Orthorhombic K3RbNi2O4 from first principles

This crystal was built from Rb2NiO2 (I4/mmm) by replacing 75% of the Rb by K in an ordered pattern.

We optimised the atoms and lattice with plane-wave PBE in our DFT code, keeping the symmetry. We then ran the hybrid HSE06 (our DFT code) and PBE+U (VASP; U = 6.2 eV on Ni d) on the result.

Computing times, on virtual CPUs of a shared Intel Xeon (Granite Rapids) server
Method | k-points | One run
PBE (our DFT code) | 4×4×4 | 1.9 min on 2 CPUs
PBE+U (VASP) | 4×4×4 | not given
r2SCAN (our DFT code) | 4×4×4 | 2.4 min on 2 CPUs
HSE06 (our DFT code) | 2×2×2 | 4.9 min on 1 CPU
One run is the wall time to compute the 10-atom cell from scratch, at fixed geometry with those k-points, plus any analysis of its bands, orbitals and charges, which differs between methods.

Bulk K3RbNi2O4 was computed with parallel spins. At its relaxed geometry under PBE, the lower of two antiparallel starts ends within 15 meV per magnetic atom, so the true order is left open.

The crystal is orthorhombic, Amm2 (No. 38), with a = 5.773 Å, b = 5.779 Å, c = 12.891 Å. Its sites are O 2a (0, 0, 0.8649), 2b (1/2, 0, 0.3713), 2a (0, 0, 0.1289), 2b (1/2, 0, 0.6348); Ni 2a (0, 0, 0.9969), 2b (1/2, 0, 0.5029); K 2a (0, 0, 0.3475), 2b (1/2, 0, 0.8487), 2a (0, 0, 0.6516); Rb 2b (1/2, 0, 0.1525). Rb has 5 O at 2.82 to 2.90 Å; K has 5 O at 2.75 to 2.90 Å.

Property | Method and value
Band gap (eV) | PBE gives 0.95, HSE06 gives 3.74, PBE+U gives 2.77
Formation energy (eV/atom) | PBE gives −1.153
Spin moment per atom (μB) | PBE gives 0.40, HSE06 gives 0.40, PBE+U gives 0.40
Volume per atom (Å³) | PBE gives 21.50
Bulk modulus (GPa) | PBE gives 26
Shear modulus (GPa) | PBE gives 13

In PBE the valence edge is mainly Ni d and Ni s; the conduction edge is mainly Ni d and O p.

At 0 K, PBE finds no imaginary vibration at the zone centre. Its PBE energy of mixing from Rb2NiO2 and K2NiO2 in the I4/mmm structure is +6 meV/atom.